Relaxed structures: Gd2CuO4

In Gd2CuO4, every Gd atom was replaced by Y, In, La or Eu. Each began in the structure of Gd2CuO4, and the atoms and the lattice relaxed within its symmetry.

Eu2CuO4 (I4/mmm), spin-polarized, relaxed in PBEsol (VASP):
{"group": "I4/mmm", "cell": {"a": 3.866, "c": 11.821}, "sites": [["Cu", "2a", 0, 0, 0], ["Eu", "4e", 0, 0, 0.3527], ["O", "4c", 0, 0.5, 0], ["O", "4d", 0, 0.5, 0.25]]}
